Relaxed structures: WMo3Te8

A uniaxial stress strained WMo3Te8 along [001]. Positive strain is tensile. Indices refer to the conventional cell of the ordered crystal (Pmm2). On the hexagonal axes of the simpler crystal in which Mo and W aren't told apart, [001] is of the type <10-10>. The atoms and the rest of the lattice relaxed, so that the only stress is the imposed one.

WMo3Te8 (Pmm2), -1% uniaxial strain along [001], relaxed in rev-vdW-DF2 (VASP):
{"group": "Pmm2", "cell": {"a": 3.543, "b": 14.099, "c": 6.062}, "sites": [["Mo", "1b", 0, 0.5, 0.3333], ["Mo", "1c", 0.5, 0, 0.1673], ["Mo", "1d", 0.5, 0.5, 0.8333], ["Te", "2g", 0, 0.1294, 0.3318], ["Te", "2g", 0, 0.3709, 0.6676], ["Te", "2h", 0.5, 0.1293, 0.833], ["Te", "2h", 0.5, 0.3709, 0.1677], ["W", "1a", 0, 0, 0.666]]}

WMo3Te8 (Pmm2), +1% uniaxial strain along [001], relaxed in rev-vdW-DF2 (VASP):
{"group": "Pmm2", "cell": {"a": 3.527, "b": 14.04, "c": 6.184}, "sites": [["Mo", "1b", 0, 0.5, 0.333], ["Mo", "1c", 0.5, 0, 0.1677], ["Mo", "1d", 0.5, 0.5, 0.833], ["Te", "2g", 0, 0.1292, 0.3341], ["Te", "2g", 0, 0.3711, 0.6654], ["Te", "2h", 0.5, 0.1291, 0.8351], ["Te", "2h", 0.5, 0.3711, 0.1654], ["W", "1a", 0, 0, 0.6662]]}

WMo3Te8 (Pmm2), +2% uniaxial strain along [001], relaxed in rev-vdW-DF2 (VASP):
{"group": "Pmm2", "cell": {"a": 3.521, "b": 14.014, "c": 6.245}, "sites": [["Mo", "1b", 0, 0.5, 0.3331], ["Mo", "1c", 0.5, 0, 0.1678], ["Mo", "1d", 0.5, 0.5, 0.8331], ["Te", "2g", 0, 0.1291, 0.335], ["Te", "2g", 0, 0.3712, 0.6646], ["Te", "2h", 0.5, 0.1289, 0.8359], ["Te", "2h", 0.5, 0.3712, 0.1646], ["W", "1a", 0, 0, 0.6659]]}

WMo3Te8 (Pmm2), +2% uniaxial strain along [001], other dimensions held, relaxed in rev-vdW-DF2 (VASP):
{"group": "Pmm2", "cell": {"a": 3.535, "b": 14.07, "c": 6.245}, "sites": [["Mo", "1b", 0, 0.5, 0.3331], ["Mo", "1c", 0.5, 0, 0.1678], ["Mo", "1d", 0.5, 0.5, 0.8331], ["Te", "2g", 0, 0.1285, 0.3347], ["Te", "2g", 0, 0.3718, 0.6649], ["Te", "2h", 0.5, 0.1283, 0.8355], ["Te", "2h", 0.5, 0.3719, 0.1649], ["W", "1a", 0, 0, 0.6659]]}
